Hexagonal GaVO2Se2 from first principles

This crystal was built from InVS2Se2 (P-6m2; itself made from WSe2 by substitution) by replacing S by O, then replacing In by Ga.

VASP relaxed the cell in PBE+D3(BJ), with PBE PAW potentials (O, V_sv, Ga_d, Se), a 520 eV cutoff, Gaussian smearing of 0.1 eV.

Computing times, on virtual CPUs of a shared server
Method | k-points | One run
PBE+D3(BJ) (VASP) | 14×14×3 | 5.9 min on 1 CPU
One run is the wall time to compute the 6-atom cell from scratch, at fixed geometry with those k-points, plus any analysis of its bands, orbitals and charges, which differs between methods.

A machine-learned potential finds that this structure, once disturbed, distorts and gains at least 123 meV per atom. The density of states is a broadened average over interpolated bands, and can be 20% or more from the value at the Fermi level itself. In a related crystal, the density of states at E_F still moved on a denser k-mesh. Bulk GaVO2Se2 was computed with parallel spins. At its relaxed geometry under PBE+D3(BJ), one antiparallel start ends about 20 meV per magnetic atom higher, and no other order was tried.

The crystal is hexagonal (P-6m2). Its primitive cell in POSCAR format:
GaVO2Se2
1.0
2.7856 0 0
-1.3928 2.4124 0
0 0 13.3575
O V Se Ga
2 1 2 1
Direct
0.6667 0.3333 0.0849
0.6667 0.3333 0.9151
0.3333 0.6667 0
0.3333 0.6667 0.6995
0.3333 0.6667 0.3005
0.6667 0.3333 0.5

Formation energy (eV/atom): PBE+D3(BJ) gives −0.954
Spin moment per atom (μB): PBE+D3(BJ) gives 0.08
Volume per atom (Å³): PBE+D3(BJ) gives 14.96
Density of states at E_F (states/eV per atom): PBE+D3(BJ) gives 0.43

It has no band gap in PBE+D3(BJ), and the states at the Fermi level are mainly V d.